Cs2WI6 (Fm-3m)

This crystal was derived from Cs2TeI6 (Fm-3m) by replacing Te by Zr, then replacing Zr by W.

Method
PBEsol: plane-wave DFT (our DFT code), gave the structure
MACE-MPA-0: machine-learned potential, relaxed for itself
r2SCAN: meta-GGA DFT (our DFT code), relaxed for itself
LDA: plane-wave DFT (VASP), relaxed for itself

Computing times, on virtual CPUs of a shared Intel Xeon (Granite Rapids) server
Method | k-points | One run
PBEsol (our DFT code) | 5×5×5 | 70 s on 1 CPU
LDA (VASP) | 5×5×5 | not given
r2SCAN (our DFT code) | 5×5×5 | 59 s on 1 CPU
HSE06 (VASP) | 3×3×3 | not given
MACE-MPA-0 | n/a | under 1 s on 1 CPU
One run is the wall time to compute the 9-atom cell from scratch, at fixed geometry with those k-points, plus any analysis of its bands, orbitals and charges, which differs between methods.

The density of states is a broadened average over interpolated bands, and can be 20% or more from the value at the Fermi level itself. The formation energy's elemental references include the I2 molecule.

Properties
Property | PBEsol | MACE-MPA-0 | r2SCAN | LDA
Formation energy (eV/atom) | −0.919 | −0.923 | −0.993 | −1.080
Volume per atom (Å³) | 39.42 | 46.78 | 42.81 | 36.97
Bulk modulus (GPa) | 13 | 6 | 11 | n/a
Density of states at E_F (states/eV per atom) | 1.06 | n/a | 1.23 | 0.96
Shear modulus (GPa) | 7 | 2 | 6 | n/a
Debye temperature from elasticity (K) | 105 | 64 | 99 | n/a
Highest phonon at Γ (cm⁻¹) | 164 | 140 | 156 | n/a

It has no band gap in PBEsol, and the states at the Fermi level are mainly W d.

Stability
At 0 K, PBEsol finds no imaginary vibration at the zone centre.

Structure
The crystal is cubic (Fm-3m). Its primitive cell in fractional coordinates:
a, b, c = 7.946, 7.946, 7.946 Å; α, β, γ = 60°, 60°, 60°
W 0 0 0
I 0.2428 0.7572 0.2428
I 0.2428 0.7572 0.7572
I 0.7572 0.2428 0.2428
I 0.7572 0.7572 0.2428
I 0.2428 0.2428 0.7572
I 0.7572 0.2428 0.7572
Cs 0.25 0.25 0.25
Cs 0.75 0.75 0.75